Trigonal RbK3Na2P2 from first principles

RbK3Na2P2 was derived from RbK3Na2As2 (P3m1) by replacing As by P.

We optimised the atoms and lattice with plane-wave HSE06 in our DFT code, keeping the symmetry. For comparison we relaxed it with r2SCAN (our DFT code) and r2SCAN+SOC (our DFT code).

Computing times, on virtual CPUs of a shared AMD EPYC server
Method | k-points | One run
HSE06 (our DFT code) | 6×6×3 | 1.7 min on 2 CPUs
r2SCAN (our DFT code) | 6×6×3 | 38 s on 1 CPU
r2SCAN+SOC (our DFT code) | 6×6×3 | 58 s on 1 CPU
r2SCAN-L (VASP) | 6×6×3 | not given
LC-ωPBE (our DFT code) | 3×3×2 | 68 s on 1 CPU
One run is the wall time to compute the 8-atom cell from scratch, at fixed geometry with those k-points, plus any analysis of its bands, orbitals and charges, which differs between methods. Semilocal runs correct the energies, forces and stresses of LC-ωPBE (our DFT code) for a coarse k-mesh, and a single run's time leaves them out.

The formation energy's elemental references include orthorhombic P.

data_RbK3Na2P2
_symmetry_space_group_name_H-M 'P3m1'
_symmetry_Int_Tables_number 156
_cell_length_a 5.232
_cell_length_b 5.232
_cell_length_c 10.62
_cell_angle_alpha 90
_cell_angle_beta 90
_cell_angle_gamma 120
loop_
_atom_site_label
_atom_site_fract_x
_atom_site_fract_y
_atom_site_fract_z
Na1 0.6667 0.3333 0.1748
Na2 0.6667 0.3333 0.6571
K1 0 0 0.3297
K2 0.3333 0.6667 0.4979
K3 0.3333 0.6667 0.8194
P1 0 0 0.6592
P2 0.3333 0.6667 0.1721
Rb1 0 0 0.0018

Property | HSE06 | r2SCAN | r2SCAN+SOC
Band gap (eV) | 0.91 | 0.75 | 0.74
Formation energy (eV/atom) | −0.295 | −0.394 | −0.395
Volume per atom (Å³) | 31.48 | 31.24 | 31.24
Harmonic-mean electron mass (m_e) | n/a | 0.176 | 0.176
Harmonic-mean hole mass (m_e) | n/a | 1.09 | 1.22

In HSE06 the gap is direct. LC-ωPBE typically makes a semiconductor's gap 4.5 eV too wide. The hybrid LC-ωPBE in our DFT code disagrees on the band gap, giving 5.24 eV. All-electron WC in the program FLEUR disagrees on the band gap, giving 0.33 eV.

At 0 K, HSE06 finds no imaginary vibration at the zone centre.